Relaxed structures: TiVNi2Si4

In TiVNi2Si4, a fraction x of the Si atoms was replaced by Ge. Every composition used one cell of 8 atoms with 4 of these sites, and the atoms and the lattice relaxed.

TiVNi2Si4 (I4/mmm), relaxed in PBEsol (GPAW):
{"group": "I4/mmm", "cell": {"a": 5.323, "c": 6.837}, "sites": [["Ni", "4c", 0, 0.5, 0], ["Si", "8f", 0.25, 0.25, 0.25], ["Ti", "2b", 0, 0, 0.5], ["V", "2a", 0, 0, 0]]}

TiVNi2Si3Ge (C2/m), unstable to distortion according to a learned potential, relaxed in PBEsol (GPAW):
{"group": "C2/m", "cell": {"a": 6.852, "b": 7.33, "c": 5.237, "beta": 130.62}, "sites": [["Ge", "2b", 0, 0.5, 0], ["Ni", "4e", 0.25, 0.25, 0], ["Si", "2a", 0, 0, 0], ["Si", "4f", 0.25, 0.25, 0.5], ["Ti", "2d", 0, 0.5, 0.5], ["V", "2c", 0, 0, 0.5]]}

TiVNi2Si2Ge2 (Fmmm), unstable to distortion according to a learned potential, relaxed in PBEsol (GPAW):
{"group": "Fmmm", "cell": {"a": 6.868, "b": 7.368, "c": 8.105}, "sites": [["Ge", "8d", 0.25, 0, 0.25], ["Ni", "8c", 0, 0.25, 0.25], ["Si", "8e", 0.25, 0.25, 0], ["Ti", "4b", 0, 0, 0.5], ["V", "4a", 0, 0, 0]]}

TiVNi2SiGe3 (C2/m), unstable to distortion according to a learned potential, relaxed in PBEsol (GPAW):
{"group": "C2/m", "cell": {"a": 6.882, "b": 8.249, "c": 5.054, "beta": 132.78}, "sites": [["Ge", "2b", 0, 0.5, 0], ["Ge", "4f", 0.25, 0.25, 0.5], ["Ni", "4e", 0.25, 0.25, 0], ["Si", "2a", 0, 0, 0], ["Ti", "2d", 0, 0.5, 0.5], ["V", "2c", 0, 0, 0.5]]}

TiVNi2Ge4 (I4/mmm), relaxed in PBEsol (GPAW):
{"group": "I4/mmm", "cell": {"a": 5.6, "c": 6.862}, "sites": [["Ge", "8f", 0.25, 0.25, 0.25], ["Ni", "4c", 0, 0.5, 0], ["Ti", "2b", 0, 0, 0.5], ["V", "2a", 0, 0, 0]]}
